Relaxed structures: MgB2TiO6

In MgB2TiO6, every Ti atom was replaced by Zr or Hf. Each began in the structure of MgB2TiO6, and the atoms and the lattice relaxed within its symmetry.

MgB2TiO6 (R-3), relaxed in LDA (GPAW):
{"group": "R-3", "cell": {"a": 4.616, "c": 14.306}, "sites": [["B", "6c", 0, 0, 0.2468], ["Mg", "3a", 0, 0, 0], ["O", "18f", 0.0169, 0.3053, 0.247], ["Ti", "3b", 0, 0, 0.5]]}

MgB2TiO6 (R-3), relaxed in PBE (CP2K):
{"group": "R-3", "cell": {"a": 4.711, "c": 14.867}, "sites": [["B", "6c", 0, 0, 0.2449], ["Mg", "3a", 0, 0, 0], ["O", "18f", 0.021, 0.305, 0.2458], ["Ti", "3b", 0, 0, 0.5]]}

MgB2ZrO6 (R-3), relaxed in PBE (CP2K):
{"group": "R-3", "cell": {"a": 4.813, "c": 15.446}, "sites": [["B", "6c", 0, 0, 0.2504], ["Mg", "3a", 0, 0, 0], ["O", "18f", 0.0057, 0.2919, 0.2494], ["Zr", "3b", 0, 0, 0.5]]}

MgB2HfO6 (R-3), relaxed in LDA (GPAW):
{"group": "R-3", "cell": {"a": 4.705, "c": 14.804}, "sites": [["B", "6c", 0, 0, 0.2514], ["Hf", "3b", 0, 0, 0.5], ["Mg", "3a", 0, 0, 0], ["O", "18f", 0.0035, 0.2935, 0.2501]]}

MgB2HfO6 (R-3), relaxed in PBE (CP2K):
{"group": "R-3", "cell": {"a": 4.789, "c": 15.306}, "sites": [["B", "6c", 0, 0, 0.2492], ["Hf", "3b", 0, 0, 0.5], ["Mg", "3a", 0, 0, 0], ["O", "18f", 0.01, 0.7147, 0.2484]]}

MgB2ZrO6 (R-3), held on the lattice of MgB2TiO6, relaxed in PBEsol (VASP):
{"group": "R-3", "cell": {"a": 4.656, "c": 14.515}, "sites": [["B", "6c", 0, 0, 0.2534], ["Mg", "3a", 0, 0, 0], ["O", "18f", 0.003, 0.7074, 0.7484], ["Zr", "3b", 0, 0, 0.5]]}

MgB2ZrO6 (R-3), held on the lattice of MgB2TiO6, relaxed in PBE (CP2K):
{"group": "R-3", "cell": {"a": 4.711, "c": 14.865}, "sites": [["B", "6c", 0, 0, 0.2524], ["Mg", "3a", 0, 0, 0], ["O", "18f", 0.0006, 0.2928, 0.749], ["Zr", "3b", 0, 0, 0.5]]}
